Relaxed structures: SnS2

In SnS2, one Sn atom in 10 was replaced by Al, Sb or Bi. All runs used one cell of 30 atoms, in which the atoms and the lattice relaxed.

Al substituting for Sn in SnS2 (I-42d), 1 in 10, spin-polarized, relaxed in r2SCAN (VASP):
{"group": "I-4", "cell": {"a": 12.883, "c": 10.06}, "sites": [["Al", "2c", 0, 0.5, 0.25], ["S", "8g", 0.0463, 0.6499, 0.6243], ["S", "8g", 0.0493, 0.1508, 0.373], ["S", "8g", 0.0494, 0.1531, 0.8801], ["S", "8g", 0.0521, 0.6378, 0.129], ["S", "8g", 0.2453, 0.75, 0.3721], ["Sn", "2b", 0, 0, 0.5], ["Sn", "8g", 0.0963, 0.3056, 0.0063], ["Sn", "8g", 0.1007, 0.7985, 0.7516]]}

Al substituting for Sn in SnS2 (I-42d), 1 in 10, spin-polarized, relaxed in PBEsol (VASP):
{"group": "I-4", "cell": {"a": 12.483, "c": 10.143}, "sites": [["Al", "2c", 0, 0.5, 0.25], ["S", "8g", 0.0395, 0.6474, 0.6223], ["S", "8g", 0.0468, 0.1566, 0.3729], ["S", "8g", 0.0533, 0.1481, 0.8795], ["S", "8g", 0.0578, 0.6419, 0.1312], ["S", "8g", 0.2427, 0.7565, 0.3721], ["Sn", "2b", 0, 0, 0.5], ["Sn", "8g", 0.0962, 0.306, 0.0075], ["Sn", "8g", 0.1001, 0.7978, 0.7513]]}

Sb substituting for Sn in SnS2 (I-42d), 1 in 10, spin-polarized, relaxed in r2SCAN (VASP):
{"group": "I-4", "cell": {"a": 13.25, "c": 9.942}, "sites": [["S", "8g", 0.0475, 0.6567, 0.1231], ["S", "8g", 0.0508, 0.15, 0.8671], ["S", "8g", 0.0521, 0.1481, 0.3777], ["S", "8g", 0.0549, 0.6501, 0.6236], ["S", "8g", 0.2462, 0.753, 0.8761], ["Sb", "2c", 0, 0.5, 0.25], ["Sn", "2b", 0, 0, 0.5], ["Sn", "8g", 0.0994, 0.8001, 0.7475], ["Sn", "8g", 0.0999, 0.2954, 0.9974]]}

Sb substituting for Sn in SnS2 (I-42d), 1 in 10, spin-polarized, relaxed in PBEsol (VASP):
{"group": "I-4", "cell": {"a": 12.858, "c": 10.066}, "sites": [["S", "8g", 0.0494, 0.6533, 0.6275], ["S", "8g", 0.0499, 0.1474, 0.874], ["S", "8g", 0.0527, 0.1591, 0.3726], ["S", "8g", 0.054, 0.6447, 0.1167], ["S", "8g", 0.2479, 0.7514, 0.8737], ["Sb", "2b", 0, 0, 0.5], ["Sn", "2d", 0, 0.5, 0.75], ["Sn", "8g", 0.0993, 0.3003, 0.9978], ["Sn", "8g", 0.0999, 0.7953, 0.2472]]}

Bi substituting for Sn in SnS2 (I-42d), 1 in 10, spin-polarized, relaxed in r2SCAN (VASP):
{"group": "I-4", "cell": {"a": 13.209, "c": 10.04}, "sites": [["Bi", "2c", 0, 0.5, 0.25], ["S", "8g", 0.0505, 0.6605, 0.1151], ["S", "8g", 0.0512, 0.1478, 0.8628], ["S", "8g", 0.0514, 0.1491, 0.3793], ["S", "8g", 0.0566, 0.65, 0.6252], ["S", "8g", 0.245, 0.2463, 0.1232], ["Sn", "2b", 0, 0, 0.5], ["Sn", "8g", 0.0987, 0.2931, 0.9937], ["Sn", "8g", 0.1001, 0.8014, 0.7467]]}

Bi substituting for Sn in SnS2 (I-42d), 1 in 10, spin-polarized, relaxed in PBEsol (VASP):
{"group": "I-4", "cell": {"a": 12.8, "c": 10.178}, "sites": [["Bi", "2c", 0, 0.5, 0.25], ["S", "8g", 0.0486, 0.1545, 0.379], ["S", "8g", 0.0512, 0.6474, 0.6251], ["S", "8g", 0.0552, 0.1424, 0.862], ["S", "8g", 0.056, 0.6631, 0.1146], ["S", "8g", 0.2483, 0.7496, 0.8774], ["Sn", "2b", 0, 0, 0.5], ["Sn", "8g", 0.0986, 0.2929, 0.9936], ["Sn", "8g", 0.0998, 0.8017, 0.7469]]}
